Tetragonal BaPb2MgO from first principles

This crystal was derived from Ba3MgO (Pm-3m) by replacing 66.7% of the Ba by Sr in an ordered pattern, then replacing Sr by Pb.

Our DFT code relaxed the cell in PBEsol, with our DFT code's soft PAW datasets, plane waves to 420 eV, Gaussian smearing of 0.1 eV. A copy was also relaxed with the hybrid HSE06 (our DFT code), the machine-learned potential MACE-MPA-0 and r2SCAN (VASP).

Computing times, on virtual CPUs of a shared AMD EPYC server
Method | k-points | One run
PBEsol (our DFT code) | 7×7×6 | 23 s on 1 CPU
r2SCAN (VASP) | 7×7×6 | not given
HSE06 (our DFT code) | 6×6×5 | 43 s on 2 CPUs
MACE-MPA-0 | n/a | under 1 s on 1 CPU
One run is the wall time to compute the 5-atom cell from scratch, at fixed geometry with those k-points, plus any analysis of its bands, orbitals and charges, which differs between methods.

A machine-learned potential finds that this structure, once disturbed, distorts and gains at least 129 meV per atom. HSE06 tends to make a metal's bands too wide and its moments too large, so a GGA is often nearer to measurement. The density of states is a broadened average over interpolated bands, and can be 20% or more from the value at the Fermi level itself.

Property | PBEsol | HSE06 | MACE-MPA-0 | r2SCAN
Formation energy (eV/atom) | −0.704 | −0.643 | −0.660 | −0.763
Volume per atom (Å³) | 26.45 | 27.21 | 27.73 | 27.35
Bulk modulus (GPa) | 48 | 45 | 45 | 45
Density of states at E_F (states/eV per atom) | 0.39 | 0.36 | n/a | 0.37
Shear modulus (GPa) | 23 | 23 | 20 | 22
Debye temperature from elasticity (K) | 195 | 199 | 185 | 195
Highest phonon at Γ (cm⁻¹) | 323 | 330 | 255 | 330

It has no band gap in PBEsol, and the states at the Fermi level are mainly Pb p. It has none in HSE06 either. OFR2 in the program VASP has no result, as it failed a test of convergence.

At 0 K, PBEsol finds it unstable, with imaginary vibration at the zone centre (down to 125i cm⁻¹).

Tetragonal, P4/mmm (No. 123), with a = 5.093 Å, c = 5.099 Å
O 1d (1/2, 1/2, 1/2)
Mg 1a (0, 0, 0)
Pb 2e (0, 1/2, 1/2)
Ba 1c (1/2, 1/2, 0)